Relaxed structures: Al2TeSe

A second layer was laid on a sheet of Al2TeSe, in different stackings. The atoms and the in-plane lattice relaxed, and the threefold axis kept the layers from sliding.

A sheet of Al2TeSe, relaxed in PBE+D3(BJ) (VASP):
4
Lattice="3.9023 0 0 -1.9512 3.3795 0 0 0 18.0123" pbc="T T F"
Se 0 2.253 6.498
Al 0 0 7.593
Al 0 0 10.148
Te 0 2.253 11.518

A sheet of Al2TeSe, two layers, parallel, Se over Al, relaxed in PBE+D3(BJ) (VASP):
8
Lattice="3.9012 0 0 -1.9506 3.3785 0 0 0 26.0494" pbc="T T F"
Se 0 0 6.361
Al 1.951 1.126 7.456
Al 1.951 1.126 10.01
Te 0 0 11.378
Se 1.951 1.126 14.674
Al 0 2.252 15.767
Al 0 2.252 18.32
Te 1.951 1.126 19.691

A sheet of Al2TeSe, two layers, parallel, Se over Te, relaxed in PBE+D3(BJ) (VASP):
8
Lattice="3.8982 0 0 -1.9491 3.376 0 0 0 26.7494" pbc="T T F"
Se 0 0 6.367
Al 1.949 1.125 7.464
Al 1.949 1.125 10.019
Te 0 0 11.391
Se 0 0 15.361
Al 1.949 1.125 16.458
Al 1.949 1.125 19.012
Te 0 0 20.384

A sheet of Al2TeSe, two layers, turned 180°, Se over Te, relaxed in PBE+D3(BJ) (VASP):
8
Lattice="3.8982 0 0 -1.9491 3.3759 0 0 0 26.7494" pbc="T T F"
Se 0 0 6.37
Al 1.949 1.125 7.467
Al 1.949 1.125 10.022
Te 0 0 11.394
Se 0 0 15.358
Al 0 2.251 16.455
Al 0 2.251 19.009
Te 0 0 20.381

A sheet of Al2TeSe, two layers, turned 180°, Se over a hollow, relaxed in PBE+D3(BJ) (VASP):
8
Lattice="3.9027 0 0 -1.9513 3.3798 0 0 0 26.0494" pbc="T T F"
Se 0 0 6.357
Al 1.951 1.127 7.451
Al 1.951 1.127 10.006
Te 0 0 11.373
Se 0 2.253 14.679
Al 1.951 1.127 15.772
Al 1.951 1.127 18.325
Te 0 2.253 19.694
